Relaxed structures: In4Al2P3Sb2As

Biaxial strain was applied to In4Al2P3Sb2As in the (10-10) plane. Positive strain is tensile. Indices refer to the conventional cell of the ordered crystal (R3). The atoms and the rest of the lattice relaxed, so that the only stress is the imposed one.

In4Al2P3Sb2As (R3), relaxed in HSE06 (VASP):
{"group": "R3", "cell": {"a": 7.306, "c": 21.007}, "sites": [["Al", "3a", 0, 0, 0.1788], ["Al", "3a", 0, 0, 0.8345], ["As", "3a", 0, 0, 0.7138], ["In", "3a", 0, 0, 0.5028], ["In", "9b", 0.0086, 0.6544, 0.3267], ["P", "9b", 0.0056, 0.6545, 0.5383], ["Sb", "3a", 0, 0, 0.0526], ["Sb", "3a", 0, 0, 0.3714]]}

In4Al2P3Sb2As (R3), relaxed in vdW-DF2 (VASP):
{"group": "R3", "cell": {"a": 7.559, "c": 21.846}, "sites": [["Al", "3a", 0, 0, 0.1782], ["Al", "3a", 0, 0, 0.8352], ["As", "3a", 0, 0, 0.7143], ["In", "3a", 0, 0, 0.5028], ["In", "9b", 0.0077, 0.6542, 0.3264], ["P", "9b", 0.0052, 0.6489, 0.5382], ["Sb", "3a", 0, 0, 0.053], ["Sb", "3a", 0, 0, 0.3717]]}

In4Al2P3Sb2As (R3), -0.75% biaxial strain in the (10-10) plane, relaxed in HSE06 (VASP):
12
Lattice="6.9476 3.6254 2.1205 6.9476 -3.6253 2.1205 6.9478 0 -4.2416" pbc="T T T"
P 11.215 1.281 -2.198
In 13.759 1.227 -1.986
In 13.758 -2.308 -0.08
P 11.216 -2.539 -0.037
Sb 1.1 0.018 -0.003
Al 3.737 -0.007 0
Sb 7.735 0.018 0.001
In 10.484 -0.006 0
As 14.878 0.015 0.001
Al 17.395 -0.006 0
In 13.758 1.089 2.065
P 11.214 1.219 2.233

In4Al2P3Sb2As (R3), -0.75% biaxial strain in the (10-10) plane, relaxed in PBEsol (VASP):
12
Lattice="6.9312 3.6157 2.1159 6.9312 -3.6156 2.1159 6.9314 0 -4.2322" pbc="T T T"
P 11.184 1.277 -2.187
In 13.72 1.233 -1.972
In 13.719 -2.299 -0.092
P 11.185 -2.529 -0.04
Sb 1.119 0.02 -0.004
Al 3.76 -0.007 -0.001
Sb 7.698 0.02 0.002
In 10.449 -0.007 -0.001
As 14.847 0.017 0.001
Al 17.358 -0.006 0
In 13.719 1.075 2.063
P 11.183 1.208 2.226

In4Al2P3Sb2As (R3), -0.75% biaxial strain in the (10-10) plane, relaxed in r2SCAN (VASP):
12
Lattice="6.9632 3.6284 2.1218 6.9632 -3.6283 2.1218 6.9634 0 -4.2441" pbc="T T T"
P 11.239 1.286 -2.204
In 13.787 1.227 -1.985
In 13.786 -2.308 -0.081
P 11.24 -2.547 -0.037
Sb 1.105 0.018 -0.003
Al 3.744 -0.006 -0.001
Sb 7.755 0.018 0.001
In 10.51 -0.006 0
As 14.917 0.015 0.001
Al 17.433 -0.006 0
In 13.786 1.088 2.065
P 11.238 1.222 2.24

In4Al2P3Sb2As (R3), -0.75% biaxial strain in the (10-10) plane, relaxed in vdW-DF2 (VASP):
12
Lattice="7.2273 3.7513 2.1942 7.2273 -3.7513 2.1942 7.2275 0 -4.3888" pbc="T T T"
P 11.664 1.347 -2.311
In 14.306 1.269 -2.059
In 14.308 -2.399 -0.083
P 11.666 -2.664 -0.035
Sb 1.149 0.016 -0.004
Al 3.87 -0.005 -0.001
Sb 8.054 0.017 0.003
In 10.906 -0.006 0
As 15.488 0.014 0.001
Al 18.109 -0.004 0
In 14.307 1.127 2.142
P 11.665 1.288 2.345

In4Al2P3Sb2As (R3), -1.5% biaxial strain in the (10-10) plane, relaxed in HSE06 (VASP):
12
Lattice="6.895 3.598 2.1326 6.895 -3.598 2.1326 6.8954 0 -4.2664" pbc="T T T"
P 11.124 1.257 -2.21
In 13.657 1.225 -1.994
In 13.657 -2.287 -0.083
P 11.127 -2.537 -0.038
Sb 1.094 0.039 -0.006
Al 3.719 -0.016 -0.001
Sb 7.669 0.039 0.003
In 10.408 -0.015 -0.001
As 14.765 0.033 0.001
Al 17.266 -0.014 0
In 13.656 1.084 2.075
P 11.122 1.192 2.246

In4Al2P3Sb2As (R3), -1.5% biaxial strain in the (10-10) plane, relaxed in PBEsol (VASP):
12
Lattice="6.8788 3.5883 2.1291 6.8788 -3.5883 2.1291 6.8791 0 -4.2591" pbc="T T T"
P 11.093 1.247 -2.2
In 13.619 1.237 -1.981
In 13.619 -2.274 -0.095
P 11.097 -2.532 -0.041
Sb 1.116 0.047 -0.008
Al 3.746 -0.02 -0.001
Sb 7.63 0.045 0.005
In 10.372 -0.021 -0.001
As 14.734 0.039 0.002
Al 17.23 -0.018 0
In 13.616 1.072 2.075
P 11.09 1.176 2.239

In4Al2P3Sb2As (R3), -1.5% biaxial strain in the (10-10) plane, relaxed in r2SCAN (VASP):
12
Lattice="6.9105 3.6009 2.134 6.9105 -3.6009 2.134 6.9109 0 -4.2691" pbc="T T T"
P 11.149 1.261 -2.216
In 13.685 1.225 -1.994
In 13.684 -2.287 -0.084
P 11.15 -2.544 -0.038
Sb 1.099 0.039 -0.006
Al 3.726 -0.015 -0.001
Sb 7.689 0.038 0.003
In 10.433 -0.014 0
As 14.803 0.032 0.002
Al 17.304 -0.013 0
In 13.684 1.082 2.075
P 11.147 1.197 2.253

In4Al2P3Sb2As (R3), -1.5% biaxial strain in the (10-10) plane, relaxed in vdW-DF2 (VASP):
12
Lattice="7.1727 3.7229 2.2057 7.1727 -3.7229 2.2057 7.173 0 -4.4124" pbc="T T T"
P 11.571 1.325 -2.324
In 14.199 1.263 -2.067
In 14.202 -2.379 -0.085
P 11.575 -2.658 -0.036
Sb 1.141 0.034 -0.008
Al 3.847 -0.013 -0.001
Sb 7.988 0.036 0.005
In 10.828 -0.014 -0.001
As 15.371 0.028 0.002
Al 17.973 -0.01 -0.001
In 14.201 1.121 2.151
P 11.572 1.265 2.358

In4Al2P3Sb2As (R3), -2.25% biaxial strain in the (10-10) plane, relaxed in HSE06 (VASP):
12
Lattice="6.8425 3.5706 2.1457 6.8425 -3.5705 2.1457 6.843 0 -4.2929" pbc="T T T"
P 11.033 1.228 -2.223
In 13.556 1.227 -2.004
In 13.556 -2.263 -0.085
P 11.038 -2.539 -0.039
Al 3.701 -0.027 -0.002
In 10.332 -0.027 -0.001
Al 17.137 -0.024 0
Sb 1.089 0.064 -0.01
Sb 7.603 0.063 0.005
As 14.651 0.054 0.003
In 13.554 1.081 2.087
P 11.03 1.163 2.259

In4Al2P3Sb2As (R3), -2.25% biaxial strain in the (10-10) plane, relaxed in PBEsol (VASP):
12
Lattice="6.8265 3.561 2.1438 6.8265 -3.561 2.1439 6.8267 0 -4.2884" pbc="T T T"
P 11.002 1.21 -2.213
In 13.518 1.249 -1.991
In 13.518 -2.242 -0.098
P 11.009 -2.543 -0.042
Al 3.733 -0.039 -0.001
In 10.293 -0.042 -0.001
Al 17.102 -0.036 0.001
Sb 1.113 0.083 -0.013
Sb 7.561 0.078 0.007
As 14.62 0.07 0.004
In 13.513 1.076 2.088
P 10.995 1.137 2.254

In4Al2P3Sb2As (R3), -2.25% biaxial strain in the (10-10) plane, relaxed in r2SCAN (VASP):
12
Lattice="6.8579 3.5735 2.1475 6.8579 -3.5735 2.1475 6.8584 0 -4.2965" pbc="T T T"
P 11.057 1.232 -2.23
In 13.584 1.226 -2.003
In 13.583 -2.262 -0.086
P 11.062 -2.547 -0.039
Al 3.707 -0.027 -0.001
In 10.357 -0.027 -0.001
Al 17.175 -0.024 0
Sb 1.092 0.064 -0.01
Sb 7.623 0.064 0.005
As 14.69 0.055 0.003
In 13.582 1.081 2.087
P 11.055 1.166 2.267

In4Al2P3Sb2As (R3), -2.25% biaxial strain in the (10-10) plane, relaxed in vdW-DF2 (VASP):
12
Lattice="7.118 3.6946 2.2182 7.118 -3.6945 2.2182 7.1185 0 -4.438" pbc="T T T"
P 11.478 1.3 -2.337
In 14.094 1.261 -2.076
In 14.096 -2.357 -0.088
P 11.484 -2.655 -0.037
Al 3.825 -0.023 0
In 10.749 -0.025 -0.002
As 15.253 0.046 0.004
Al 17.838 -0.019 -0.001
Sb 1.133 0.056 -0.011
Sb 7.921 0.059 0.006
In 14.095 1.118 2.161
P 11.478 1.239 2.371

In4Al2P3Sb2As (R3), -2.25% biaxial strain in the (10-10) plane, other dimensions held, relaxed in HSE06 (VASP):
12
Lattice="6.8427 3.5706 2.1089 6.8427 -3.5706 2.1089 6.8427 0 -4.2178" pbc="T T T"
P 11.035 1.25 -2.182
In 13.547 1.224 -1.965
In 13.547 -2.266 -0.091
P 11.037 -2.516 -0.04
Sb 1.107 0.037 -0.006
Al 3.711 -0.015 -0.001
Sb 7.602 0.035 0.003
In 10.323 -0.015 0
As 14.658 0.031 0.002
Al 17.132 -0.014 0.001
In 13.546 1.067 2.056
P 11.033 1.181 2.222

In4Al2P3Sb2As (R3), -2.25% biaxial strain in the (10-10) plane, other dimensions held, relaxed in PBEsol (VASP):
12
Lattice="6.8265 3.561 2.1033 6.8265 -3.561 2.1033 6.8265 0 -4.2065" pbc="T T T"
P 11.004 1.237 -2.168
In 13.509 1.246 -1.947
In 13.509 -2.247 -0.108
P 11.008 -2.513 -0.045
Sb 1.137 0.048 -0.006
Al 3.748 -0.024 -0.001
Sb 7.555 0.045 0.004
In 10.279 -0.025 0
As 14.628 0.041 0.003
Al 17.095 -0.022 0.001
In 13.506 1.055 2.056
P 11 1.159 2.212

In4Al2P3Sb2As (R3), -2.25% biaxial strain in the (10-10) plane, other dimensions held, relaxed in r2SCAN (VASP):
12
Lattice="6.858 3.5735 2.1107 6.858 -3.5735 2.1107 6.858 0 -4.2213" pbc="T T T"
P 11.059 1.253 -2.189
In 13.575 1.225 -1.965
In 13.574 -2.265 -0.091
P 11.061 -2.525 -0.04
Sb 1.109 0.037 -0.005
Al 3.716 -0.016 -0.001
Sb 7.623 0.037 0.003
In 10.349 -0.016 0
As 14.697 0.032 0.002
Al 17.171 -0.014 0.001
In 13.575 1.068 2.056
P 11.058 1.184 2.229

In4Al2P3Sb2As (R3), -2.25% biaxial strain in the (10-10) plane, other dimensions held, relaxed in vdW-DF2 (VASP):
12
Lattice="7.1182 3.6946 2.1822 7.1182 -3.6946 2.1822 7.1182 0 -4.3643" pbc="T T T"
P 11.48 1.317 -2.296
In 14.088 1.257 -2.039
In 14.089 -2.358 -0.09
P 11.484 -2.634 -0.037
Sb 1.145 0.031 -0.008
Al 3.829 -0.011 -0.001
Sb 7.923 0.032 0.004
In 10.743 -0.012 0
As 15.261 0.025 0.003
Al 17.835 -0.008 0.001
In 14.087 1.105 2.129
P 11.479 1.255 2.332
